Computed properties of Fe2Co2NiPt3 (I4mm)

This crystal was built from FeCoNi2 (P4mm; itself made from Ni by substitution) by replacing 75% of the Ni by Pt in an ordered pattern.

Method
The geometry is from PBEsol (VASP, 450 eV cutoff) under symmetry constraints. Values from the machine-learned potential PET-OMat-S follow a separate relaxation.

Computing times, on virtual CPUs of a shared server
Method | k-points | One run
PBEsol (VASP) | 11×11×11 | 3.7 min on 8 CPUs
PET-OMat-S | n/a | under 1 s on 1 CPU
One run is the wall time to compute the 8-atom cell from scratch, at fixed geometry with those k-points, plus any analysis of its bands, orbitals and charges, which differs between methods.

The density of states is a broadened average over interpolated bands, and can be 20% or more from the value at the Fermi level itself. The spins were started parallel, and another order may lie lower.

Properties
Formation energy (eV/atom): PBEsol gives −0.056, PET-OMat-S gives −0.084
Spin moment per atom (μB): PBEsol gives 1.29
Volume per atom (Å³): PBEsol gives 12.55, PET-OMat-S gives 13.04
Bulk modulus (GPa): PET-OMat-S gives 181
Density of states within 0.4 eV of E_F (states/eV per atom): PBEsol gives 1.11

It has no band gap in PBEsol, and the states at the Fermi level are mainly Co d, Fe d and Pt d. Local-orbital PBEsol in the program CP2K has no result, as it failed a test of convergence. The force field EAM has no result, as it relaxes the crystal to another structure.

Stability
At 0 K, PET-OMat-S finds no imaginary vibration in a supercell of 32 atoms. Its PBEsol energy of mixing from FeCoNi2 and FeCoPt2 in the P4mm structure is −4 meV/atom.

Structure
data_Fe2Co2NiPt3
_symmetry_space_group_name_H-M 'I4mm'
_symmetry_Int_Tables_number 107
_cell_length_a 3.714
_cell_length_b 3.714
_cell_length_c 14.559
_cell_angle_alpha 90
_cell_angle_beta 90
_cell_angle_gamma 90
loop_
_atom_site_label
_atom_site_fract_x
_atom_site_fract_y
_atom_site_fract_z
Fe1 0 0.5 0.1203
Co1 0 0 0.0049
Co2 0 0 0.5076
Pt1 0 0.5 0.3815
Pt2 0 0 0.2408
Ni1 0 0 0.7431